Computed properties of Zr3Se5Te (P3m1)

This crystal was built from Hf3Se5Te (P3m1; itself made from HfSe2 by substitution) by replacing Hf by Zr.

Method
We optimised the atoms and lattice with plane-wave r2SCAN+D3(BJ) in VASP, keeping the symmetry. For comparison we relaxed it with PBE+D3(BJ) (GPAW).

Computing times, on virtual CPUs of a shared server
Method | k-points | One run
r2SCAN+D3(BJ) (VASP) | 10×10×2 | not given
r2SCAN+D3(BJ) (GPAW) | 10×10×2 | 11 min on 8 CPUs
PBE+D3(BJ) (GPAW) | 10×10×2 | 2.2 min on 4 CPUs
r2SCAN+rVV10 (VASP) | 10×10×2 | not given
One run is the wall time to compute the 9-atom cell from scratch, at fixed geometry with those k-points, plus any analysis of its bands, orbitals and charges, which differs between methods.

The density of states is a broadened average over interpolated bands, and can be 20% or more from the value at the Fermi level itself. The orbitals' densities at the program's own Fermi level add up to more than the r2SCAN+D3(BJ) density of states. Two such values in three are over 10% too low, and some by half.

Structure
The crystal is trigonal (P3m1). Its primitive cell in fractional coordinates:
a, b, c = 3.814, 3.814, 18.845 Å; α, β, γ = 90°, 90°, 120°
Se 0 0 0.7479
Se 0.6667 0.3333 0.9088
Se 0 0 0.4218
Se 0.6667 0.3333 0.5829
Se 0.6667 0.3333 0.2567
Te 0 0 0.0888
Zr 0.3333 0.6667 0.9885
Zr 0.3333 0.6667 0.6653
Zr 0.3333 0.6667 0.3394

Properties
Property | Method and value
Formation energy (eV/atom) | r2SCAN+D3(BJ) gives −1.489, PBE+D3(BJ) gives −1.274
Volume per atom (Å³) | r2SCAN+D3(BJ) gives 26.38, PBE+D3(BJ) gives 24.81
Density of states at E_F (states/eV per atom) | r2SCAN+D3(BJ) gives 0.09, PBE+D3(BJ) gives 0.16

It has no band gap in r2SCAN+D3(BJ), and the states at the Fermi level are mainly Zr d.